Relaxed structures: GeBi2Te4

The amount of Si in GeBi2Te4 was varied, by putting it in place of one Te atom (3-fold site) in cells of 28 and 7 atoms. In each cell the atoms and the lattice relaxed.

GeBi2Te4 (R-3m), relaxed in SCAN+rVV10 (VASP):
{"group": "R-3m", "cell": {"a": 4.32, "c": 41.553}, "sites": [["Bi", "6c", 0, 0, 0.4228], ["Ge", "3a", 0, 0, 0], ["Te", "6c", 0, 0, 0.1318], ["Te", "6c", 0, 0, 0.2939]]}

Si substituting for Te (3-fold site) in GeBi2Te4 (R-3m), 6.25% Si, spin-polarized, relaxed in r2SCAN+rVV10 (our DFT code):
{"group": "R3m", "cell": {"a": 8.586, "c": 41.245}, "sites": [["Bi", "3a", 0, 0, 0.421], ["Bi", "3a", 0, 0, 0.5693], ["Bi", "9b", 0.1675, 0.335, 0.9099], ["Bi", "9b", 0.178, 0.356, 0.7639], ["Ge", "3a", 0, 0, 0.9938], ["Ge", "9b", 0.1686, 0.3371, 0.3366], ["Si", "3a", 0, 0, 0.1353], ["Te", "3a", 0, 0, 0.2919], ["Te", "3a", 0, 0, 0.7059], ["Te", "3a", 0, 0, 0.8666], ["Te", "9b", 0.0019, 0.5009, 0.706], ["Te", "9b", 0.0034, 0.5017, 0.2912], ["Te", "9b", 0.0053, 0.5026, 0.134], ["Te", "9b", 0.0116, 0.5058, 0.8638]]}

Si substituting for Te (3-fold site) in GeBi2Te4 (R-3m), 6.25% Si, spin-polarized, relaxed in rVV10 (our DFT code):
{"group": "R3m", "cell": {"a": 8.789, "c": 41.618}, "sites": [["Bi", "3a", 0, 0, 0.4225], ["Bi", "3a", 0, 0, 0.5696], ["Bi", "9b", 0.167, 0.334, 0.9089], ["Bi", "9b", 0.1765, 0.3529, 0.7643], ["Ge", "3a", 0, 0, 0.9948], ["Ge", "9b", 0.168, 0.336, 0.3366], ["Si", "3a", 0, 0, 0.1348], ["Te", "3a", 0, 0, 0.2909], ["Te", "3a", 0, 0, 0.7066], ["Te", "3a", 0, 0, 0.8654], ["Te", "9b", 0.0015, 0.5008, 0.7067], ["Te", "9b", 0.0029, 0.5014, 0.2906], ["Te", "9b", 0.0044, 0.5022, 0.135], ["Te", "9b", 0.0106, 0.5053, 0.8631]]}

Si substituting for Te (3-fold site) in GeBi2Te4 (R-3m), 25% Si, relaxed in r2SCAN+rVV10 (our DFT code):
7
Lattice="2.0891 3.6184 0 4.1781 0 0 -2.0891 -1.2061 -13.5284" pbc="T T T"
Ge 4.178 2.412 -13.44
Te 0 0 -11.957
Bi 2.089 1.206 -9.197
Si 4.178 2.412 -7.909
Te 0 0 -5.866
Bi 2.089 1.206 -3.868
Te 4.178 2.412 -1.876

Si substituting for Te (3-fold site) in GeBi2Te4 (R-3m), 25% Si, relaxed in rVV10 (our DFT code):
7
Lattice="2.1513 3.7262 0 4.3026 0 0 -2.1513 -1.2421 -13.6093" pbc="T T T"
Ge 4.303 2.484 -13.477
Te 0 0 -11.962
Bi 2.151 1.242 -9.294
Si 4.303 2.484 -8.023
Te 0 0 -5.888
Bi 2.151 1.242 -3.896
Te 4.303 2.484 -1.897

Si substituting for Te (3-fold site) in GeBi2Te4 (R-3m), 25% Si, relaxed in SCAN+rVV10 (VASP):
7
Lattice="2.088 3.6165 0 4.176 0 0 -2.088 -1.2055 -13.1154" pbc="T T T"
Ge 4.176 2.411 -13.028
Te 0 0 -11.505
Bi 2.088 1.206 -8.996
Si 4.176 2.411 -7.663
Te 0 0 -5.754
Bi 2.088 1.206 -3.766
Te 4.176 2.411 -1.749
